Relaxed structures: Y2Sc3N5

A uniaxial stress strained Y2Sc3N5 along [0001]. Positive strain is tensile. Indices refer to the conventional cell of the ordered crystal (R-3m). On the cubic axes of the simpler crystal in which Sc and Y aren't told apart, [0001] is of the type <111>. The atoms and the rest of the lattice relaxed, so that the only stress is the imposed one.

Y2Sc3N5 (R-3m), relaxed in PBEsol (VASP):
{"group": "R-3m", "cell": {"a": 3.275, "c": 40.087}, "sites": [["N", "3b", 0, 0, 0.5], ["N", "6c", 0, 0, 0.1032], ["N", "6c", 0, 0, 0.3016], ["Sc", "3a", 0, 0, 0], ["Sc", "6c", 0, 0, 0.1983], ["Y", "6c", 0, 0, 0.4008]]}

Y2Sc3N5 (R-3m), -1% uniaxial strain along [0001], relaxed in PBEsol (VASP):
{"group": "R-3m", "cell": {"a": 3.282, "c": 39.686}, "sites": [["N", "3b", 0, 0, 0.5], ["N", "6c", 0, 0, 0.1032], ["N", "6c", 0, 0, 0.3016], ["Sc", "3a", 0, 0, 0], ["Sc", "6c", 0, 0, 0.1983], ["Y", "6c", 0, 0, 0.4008]]}

Y2Sc3N5 (R-3m), -2% uniaxial strain along [0001], relaxed in PBEsol (VASP):
{"group": "R-3m", "cell": {"a": 3.289, "c": 39.285}, "sites": [["N", "3b", 0, 0, 0.5], ["N", "6c", 0, 0, 0.1033], ["N", "6c", 0, 0, 0.3016], ["Sc", "3a", 0, 0, 0], ["Sc", "6c", 0, 0, 0.1983], ["Y", "6c", 0, 0, 0.4008]]}

Y2Sc3N5 (R-3m), -3% uniaxial strain along [0001], relaxed in PBEsol (VASP):
{"group": "R-3m", "cell": {"a": 3.297, "c": 38.884}, "sites": [["N", "3b", 0, 0, 0.5], ["N", "6c", 0, 0, 0.1033], ["N", "6c", 0, 0, 0.3016], ["Sc", "3a", 0, 0, 0], ["Sc", "6c", 0, 0, 0.1983], ["Y", "6c", 0, 0, 0.4009]]}

Y2Sc3N5 (R-3m), -3% uniaxial strain along [0001], other dimensions held, relaxed in PBEsol (VASP):
{"group": "R-3m", "cell": {"a": 3.275, "c": 38.884}, "sites": [["N", "3b", 0, 0, 0.5], ["N", "6c", 0, 0, 0.1033], ["N", "6c", 0, 0, 0.3016], ["Sc", "3a", 0, 0, 0], ["Sc", "6c", 0, 0, 0.1982], ["Y", "6c", 0, 0, 0.4009]]}
